Crystal record: Pb3Ge2Se5 (R-3m)

This crystal was derived from Pb3Ge2Te5 (R-3m; itself made from PbTe by substitution) by replacing Te by Se.

Structure relaxed by PBEsol in the program VASP. Relaxed separately: the machine-learned potential PET-OMat-S.

Computing times, on virtual CPUs of a shared server
Method | k-points | One run
PBEsol (VASP) | 7×7×7 | 2.7 min on 6 CPUs
PET-OMat-S | n/a | under 1 s on 1 CPU
One run is the wall time to compute the 10-atom cell from scratch, at fixed geometry with those k-points, plus any analysis of its bands, orbitals and charges, which differs between methods.

A machine-learned potential finds that this structure, once disturbed, distorts and gains at least 9 meV per atom.

{"space_group": "R-3m (No. 166, hexagonal axes)", "abc_angstrom": [4.146, 4.146, 51.404], "angles": [90, 90, 120], "sites": [["Ge", "6c", 0, 0, 0.3987], ["Se", "6c", 0, 0, 0.0946], ["Se", "3b", 0, 0, 0.5], ["Se", "6c", 0, 0, 0.2971], ["Pb", "6c", 0, 0, 0.2026], ["Pb", "3a", 0, 0, 0]]}

Ge has 6 Se at 2.82 Å; Pb has 6 Se at 3.02 to 3.03 Å.

Method | Formation energy (eV/atom) | Volume per atom (Å³) | Bulk modulus (GPa)
PBEsol | −0.399 | 25.51 | n/a
PET-OMat-S | −0.401 | 26.97 | 48

It has no band gap in PBEsol.

At 0 K, PET-OMat-S finds it unstable, with imaginary vibration at the zone centre (down to 65i cm⁻¹).